Relaxed structures: ScCdInO4

Biaxial strain was applied to ScCdInO4 in the (0001) plane. Positive strain is tensile. Indices refer to the conventional cell of the ordered crystal (R3m). The atoms and the rest of the lattice relaxed, so that the only stress is the imposed one.

ScCdInO4 (R3m), +0.8% biaxial strain in the (0001) plane, relaxed in PBEsol (VASP):
{"group": "R3m", "cell": {"a": 3.483, "c": 27.669}, "sites": [["Cd", "3a", 0, 0, 0.7761], ["In", "3a", 0, 0, 0.9942], ["O", "3a", 0, 0, 0.1405], ["O", "3a", 0, 0, 0.2921], ["O", "3a", 0, 0, 0.6976], ["O", "3a", 0, 0, 0.8839], ["Sc", "3a", 0, 0, 0.2156]]}

ScCdInO4 (R3m), +0.8% biaxial strain in the (0001) plane, relaxed in AM05 (SIESTA):
{"group": "R3m", "cell": {"a": 3.5, "c": 27.712}, "sites": [["Cd", "3a", 0, 0, 0.7768], ["In", "3a", 0, 0, 0.9942], ["O", "3a", 0, 0, 0.1405], ["O", "3a", 0, 0, 0.2916], ["O", "3a", 0, 0, 0.6979], ["O", "3a", 0, 0, 0.8835], ["Sc", "3a", 0, 0, 0.2155]]}

ScCdInO4 (R3m), +1.6% biaxial strain in the (0001) plane, relaxed in PBEsol (VASP):
{"group": "R3m", "cell": {"a": 3.51, "c": 27.48}, "sites": [["Cd", "3a", 0, 0, 0.2235], ["In", "3a", 0, 0, 0.0057], ["O", "3a", 0, 0, 0.1162], ["O", "3a", 0, 0, 0.3027], ["O", "3a", 0, 0, 0.7076], ["O", "3a", 0, 0, 0.8599], ["Sc", "3a", 0, 0, 0.7843]]}

ScCdInO4 (R3m), +1.6% biaxial strain in the (0001) plane, relaxed in AM05 (SIESTA):
{"group": "R3m", "cell": {"a": 3.528, "c": 27.524}, "sites": [["Cd", "3a", 0, 0, 0.2228], ["In", "3a", 0, 0, 0.0057], ["O", "3a", 0, 0, 0.1166], ["O", "3a", 0, 0, 0.3024], ["O", "3a", 0, 0, 0.7081], ["O", "3a", 0, 0, 0.8599], ["Sc", "3a", 0, 0, 0.7844]]}

ScCdInO4 (R3m), +2.4% biaxial strain in the (0001) plane, relaxed in PBEsol (VASP):
{"group": "R3m", "cell": {"a": 3.538, "c": 27.289}, "sites": [["Cd", "3a", 0, 0, 0.2231], ["In", "3a", 0, 0, 0.0057], ["O", "3a", 0, 0, 0.1163], ["O", "3a", 0, 0, 0.3029], ["O", "3a", 0, 0, 0.7074], ["O", "3a", 0, 0, 0.8604], ["Sc", "3a", 0, 0, 0.7843]]}

ScCdInO4 (R3m), +2.4% biaxial strain in the (0001) plane, relaxed in AM05 (SIESTA):
{"group": "R3m", "cell": {"a": 3.556, "c": 27.336}, "sites": [["Cd", "3a", 0, 0, 0.2224], ["In", "3a", 0, 0, 0.0057], ["O", "3a", 0, 0, 0.1167], ["O", "3a", 0, 0, 0.3026], ["O", "3a", 0, 0, 0.7079], ["O", "3a", 0, 0, 0.8603], ["Sc", "3a", 0, 0, 0.7844]]}

ScCdInO4 (R3m), +2.4% biaxial strain in the (0001) plane, other dimensions held, relaxed in PBEsol (VASP):
{"group": "R3m", "cell": {"a": 3.538, "c": 27.854}, "sites": [["Cd", "3a", 0, 0, 0.2234], ["In", "3a", 0, 0, 0.0058], ["O", "3a", 0, 0, 0.1164], ["O", "3a", 0, 0, 0.3026], ["O", "3a", 0, 0, 0.7078], ["O", "3a", 0, 0, 0.8597], ["Sc", "3a", 0, 0, 0.7843]]}

ScCdInO4 (R3m), +2.4% biaxial strain in the (0001) plane, other dimensions held, relaxed in AM05 (SIESTA):
{"group": "R3m", "cell": {"a": 3.556, "c": 27.896}, "sites": [["Cd", "3a", 0, 0, 0.2227], ["In", "3a", 0, 0, 0.0058], ["O", "3a", 0, 0, 0.1168], ["O", "3a", 0, 0, 0.3023], ["O", "3a", 0, 0, 0.7083], ["O", "3a", 0, 0, 0.8596], ["Sc", "3a", 0, 0, 0.7845]]}
